Relaxed structures: Al2CoCu

Films of Al2CoCu with (110) faces were cut to different thicknesses. Each has the bulk's composition, and bare surfaces. The in-plane lattice was held at the bulk's, and all atoms relaxed.

The (110) surface of Al2CoCu (P4/mmm), 4.0 Å film, relaxed in PBEsol (GPAW):
8
Lattice="5.992 0 0 0 4.0222 0 0 0 15.0046" pbc="T T F"
Co 0 0 6.531
Cu 2.996 0 6.489
Al 1.402 2.011 6.475
Al 4.59 2.011 6.475
Al 1.402 0 8.529
Al 4.59 0 8.529
Co 0 2.011 8.474
Cu 2.996 2.011 8.516

The (110) surface of Al2CoCu (P4/mmm), 6.0 Å film, relaxed in PBEsol (GPAW):
12
Lattice="5.992 0 0 0 4.0222 0 0 0 17.0092" pbc="T T F"
Al 1.393 2.011 6.406
Al 4.599 2.011 6.406
Cu 2.996 0 6.508
Co 0 0 6.583
Al 1.401 0 8.505
Al 4.591 0 8.505
Co 0 2.011 8.505
Cu 2.996 2.011 8.505
Co 0 0 10.426
Cu 2.996 0 10.501
Al 1.393 2.011 10.603
Al 4.599 2.011 10.603

The (110) surface of Al2CoCu (P4/mmm), 8.0 Å film, relaxed in PBEsol (GPAW):
16
Lattice="5.992 0 0 0 4.0222 0 0 0 19.0138" pbc="T T F"
Al 1.374 2.011 6.384
Al 4.618 2.011 6.384
Cu 2.996 0 6.501
Co 0 0 6.595
Al 1.401 0 8.485
Al 4.591 0 8.485
Co 0 2.011 8.537
Cu 2.996 2.011 8.49
Co 0 0 10.477
Cu 2.996 0 10.523
Al 1.401 2.011 10.529
Al 4.591 2.011 10.529
Co 0 2.011 12.418
Cu 2.996 2.011 12.513
Al 1.374 0 12.63
Al 4.618 0 12.63
